Computed properties of Cs2SiGeH6 (Pm)

This crystal was modelled from RbSiH3 (P21/m) by replacing 50% of the Si by Ge in an ordered pattern, then replacing Rb by Cs.

The geometry is from r2SCAN (our DFT code, 500 eV cutoff) under symmetry constraints. Single-point runs followed with the hybrid HSE06 (VASP) and the hybrid r2SCANh+SOC (our DFT code). Values from PBEsol (our DFT code) follow a separate relaxation.

Computing times, on virtual CPUs of a shared AMD EPYC server
Method | k-points | One run
r2SCAN (our DFT code) | 5×5×4 | 44 s on 1 CPU
PBEsol (our DFT code) | 5×5×4 | 33 s on 1 CPU
mBJ (VASP) | 5×5×4 | not given
SCAN+rVV10 (VASP) | 5×5×4 | not given
HSE06 (VASP) | 3×3×2 | not given
r2SCANh+SOC (our DFT code) | 3×3×2 | 2.2 min on 2 CPUs
HSE06+BSE (VASP) | 7×6×5 | not given
One run is the wall time to compute the 10-atom cell from scratch, at fixed geometry with those k-points, plus any analysis of its bands, orbitals and charges, which differs between methods. The time of a method with +BSE in its name includes its semilocal bands and screening, but not the run whose gap it borrows.

r2SCANh is a global hybrid on r2SCAN.

The crystal is monoclinic (Pm). Its primitive cell in fractional coordinates:
a, b, c = 5.165, 5.866, 7.51 Å; α, β, γ = 90°, 108.35°, 90°
H 0.1303 0.25 0.8319
H 0.8543 0.75 0.162
H 0.3556 0.0534 0.6615
H 0.6487 0.9414 0.3372
H 0.6487 0.5586 0.3372
H 0.3556 0.4466 0.6615
Ge 0.4318 0.25 0.8177
Si 0.5724 0.75 0.1894
Cs 0.1125 0.25 0.2463
Cs 0.8902 0.75 0.7553

Si has 3 H at 1.53 to 1.54 Å; Ge has 3 H at 1.59 to 1.60 Å.

Property | Method and value
Band gap (eV) | r2SCAN gives 2.41, HSE06 gives 2.95, PBEsol gives 2.01, r2SCANh+SOC gives 2.93
Formation energy (eV/atom) | r2SCAN gives −0.211, PBEsol gives −0.176
Volume per atom (Å³) | r2SCAN gives 21.60, PBEsol gives 20.10
Mean static permittivity | r2SCAN gives 6.1, PBEsol gives 6.9
Bulk modulus (GPa) | PBEsol gives 11
Harmonic-mean electron mass (m_e) | r2SCAN gives 0.681, PBEsol gives 0.813
Harmonic-mean hole mass (m_e) | r2SCAN gives 1.15, PBEsol gives 1.26

In r2SCAN the gap is indirect; the conduction edge is mainly Cs d, Si p and Ge p. Excitons were added by the Bethe-Salpeter equation (HSE06+BSE, in VASP), on r2SCAN bands moved rigidly to the gap of HSE06. In tests, such excitons' binding energies lay 10 to 90% above those of published calculations. The ions are held still. In a polar crystal their screening weakens the real binding, at times severalfold if it is well under 1 eV. HSE06's gap is often 1 to 3 eV too narrow in a wide-gap crystal, and about 1 eV in a thin film, which puts the excitons too low by as much, and an index up to 15% too high. In HSE06+BSE, the lowest direct exciton's binding energy is 0.70 eV and the lowest bright exciton's energy is 2.48 eV. The binding energy counts from the smallest direct gap, and that exciton is bright.

At 0 K, r2SCAN finds no imaginary vibration at the zone centre.